Relaxed structures: BiSbSeTe2

Sheets with different numbers of (001) layers were taken from layered BiSbSeTe2, stacked as in the bulk. Indices refer to the conventional cell of the ordered crystal (P21/m). On the hexagonal axes of the simpler crystal in which Sb and Bi aren't told apart, (001) is of the type {0001}. Each sheet stands free in vacuum, and its atoms and in-plane lattice relaxed.

BiSbSeTe2 (P21/m), relaxed in r2SCAN+D3(BJ) (VASP):
{"group": "P2_1/m", "cell": {"a": 7.37, "b": 4.247, "c": 10.513, "beta": 103.44}, "sites": [["Bi", "2e", 0.14, 0.25, 0.6722], ["Sb", "2e", 0.3519, 0.25, 0.3162], ["Se", "2e", 0.251, 0.75, 0.4968], ["Te", "2e", 0.0266, 0.75, 0.8482], ["Te", "2e", 0.4604, 0.75, 0.1511]]}

A sheet of BiSbSeTe2 (P21/m), 1 layer, relaxed in r2SCAN+D3(BJ) (VASP):
10
Lattice="7.3517 0 0 0 4.2338 0 0 0 20.1323" pbc="T T F"
Te 6.788 1.058 6.483
Te 3.011 3.175 6.487
Sb 1.812 1.058 8.172
Bi 5.521 3.175 8.292
Se 0.627 3.175 10.036
Se 4.285 1.058 10.096
Bi 6.743 1.058 11.84
Sb 3.1 3.175 11.961
Te 1.901 1.058 13.645
Te 5.476 3.175 13.65

A sheet of BiSbSeTe2 (P21/m), 2 layers, relaxed in r2SCAN+D3(BJ) (VASP):
20
Lattice="7.3596 0 0 0 4.2395 0 0 0 29.9893" pbc="T T F"
Te 6.798 1.06 6.291
Te 3.018 3.18 6.296
Sb 1.819 1.06 7.977
Bi 5.532 3.18 8.096
Se 0.633 3.18 9.836
Se 4.289 1.06 9.899
Bi 6.753 1.06 11.63
Sb 3.105 3.18 11.756
Te 1.901 1.06 13.447
Te 5.488 3.18 13.438
Te 0.574 3.18 16.543
Te 4.347 1.06 16.551
Sb 6.73 1.06 18.234
Bi 3.082 3.18 18.359
Se 5.546 3.18 20.091
Se 1.843 1.06 20.153
Bi 4.304 1.06 21.893
Sb 0.656 3.18 22.013
Te 6.817 1.06 23.694
Te 3.037 3.18 23.698
